Cu6AuSn (P-6m2)

Cu6AuSn was modelled from Cu6InSn (P-6m2) by replacing In by Au.

r2SCAN: meta-GGA DFT (our DFT code), gave the structure
HISS: hybrid DFT (our DFT code), relaxed for itself
PBEsol: plane-wave DFT (our DFT code), relaxed for itself
SevenNet-l3i5: machine-learned potential, relaxed for itself

Computing times, on virtual CPUs of a shared AMD EPYC server
Method | k-points | One run
r2SCAN (our DFT code) | 8×8×8 | 70 s on 1 CPU
PBEsol (our DFT code) | 8×8×8 | 49 s on 1 CPU
LAK (VASP) | 8×8×8 | not given
HISS (our DFT code) | 7×7×7 | 48 s on 8 CPUs
SevenNet-l3i5 | n/a | under 1 s on 1 CPU
One run is the wall time to compute the 8-atom cell from scratch, at fixed geometry with those k-points, plus any analysis of its bands, orbitals and charges, which differs between methods.

r2SCAN: This metal's shear constants change too much with the k-mesh or smearing to give. HISS tends to make a metal's bands too wide and its moments too large, so a GGA is often nearer to measurement. HISS is a doubly range-separated hybrid on PBE, with exact exchange only at middle range. The density of states is a broadened average over interpolated bands, and can be 20% or more from the value at the Fermi level itself.

{"space_group": "P-6m2 (No. 187)", "abc_angstrom": [5.355, 5.355, 4.342], "angles": [90, 90, 120], "sites": [["Cu", "3j", 0.1747, 0.3494, 0], ["Cu", "3k", 0.0134, 0.5067, 0.5], ["Au", "1e", 0.6667, 0.3333, 0], ["Sn", "1b", 0, 0, 0.5]]}

At 0 K, PBEsol finds no imaginary vibration at the zone centre.

Property | r2SCAN | HISS | PBEsol | SevenNet-l3i5
Formation energy (eV/atom) | 0.000 | n/a | −0.027 | −0.003
Volume per atom (Å³) | 13.48 | 13.83 | 13.26 | 13.92
Bulk modulus (GPa) | 142 | n/a | 150 | 130
Density of states at E_F (states/eV per atom) | 0.32 | 0.25 | 0.33 | n/a
Shear modulus (GPa) | n/a | n/a | 38 | 24
Debye temperature from elasticity (K) | n/a | n/a | 266 | 215
Highest phonon at Γ (cm⁻¹) | n/a | n/a | 224 | 217

It has no band gap in r2SCAN, and the states at the Fermi level are mainly Cu d, Cu s and Sn p. It has none in HISS either.